Crystal record: Mn2CoNi (P2/m)

This crystal was derived from Fe2CoNi (P2/m; itself made from Fe by substitution) by replacing Fe by Mn.

Method
We optimised the atoms and lattice with plane-wave PBEsol in VASP, keeping the symmetry. For comparison we relaxed it with the machine-learned potential SevenNet-l3i5.

Computing times, on virtual CPUs of a shared server
Method | k-points | One run
PBEsol (VASP) | 10×16×9 | 94 s on 6 CPUs
r2SCAN (VASP) | 10×16×9 | 25 min on 2 CPUs
SevenNet-l3i5 | n/a | 1 s on 1 CPU
One run is the wall time to compute the 4-atom cell from scratch, at fixed geometry with those k-points, plus any analysis of its bands, orbitals and charges, which differs between methods.

The density of states is a broadened average over interpolated bands, and can be 20% or more from the value at the Fermi level itself. The properties listed below are for a state with no moment on Co, Mn or Ni. The formation energy's elemental references include antiferromagnetic fcc Mn. The Fermi velocity is from interpolated bands, which at times puts it 10 to 20% too low.

Properties
Property | PBEsol | SevenNet-l3i5
Formation energy (eV/atom) | 0.061 | 0.051
Volume per atom (Å³) | 10.17 | 10.55
Bulk modulus (GPa) | n/a | 263
Density of states at E_F (states/eV per atom) | 1.61 | n/a
Mean Fermi velocity (10⁵ m/s) | 2.5 | n/a

It has no band gap in PBEsol, and the states at the Fermi level are mainly Mn d and Co d.

Stability
At 0 K, SevenNet-l3i5 finds no imaginary vibration in a supercell of 64 atoms. In PBEsol it is unstable against its elements.

Structure
data_Mn2CoNi
_symmetry_space_group_name_H-M 'P2/m'
_symmetry_Int_Tables_number 10
_cell_length_a 4.188
_cell_length_b 2.421
_cell_length_c 4.249
_cell_angle_alpha 90
_cell_angle_beta 109.29
_cell_angle_gamma 90
loop_
_atom_site_label
_atom_site_fract_x
_atom_site_fract_y
_atom_site_fract_z
Mn1 0.5 0 0.5
Mn2 0 0.5 0.5
Co1 0 0 0
Ni1 0.5 0.5 0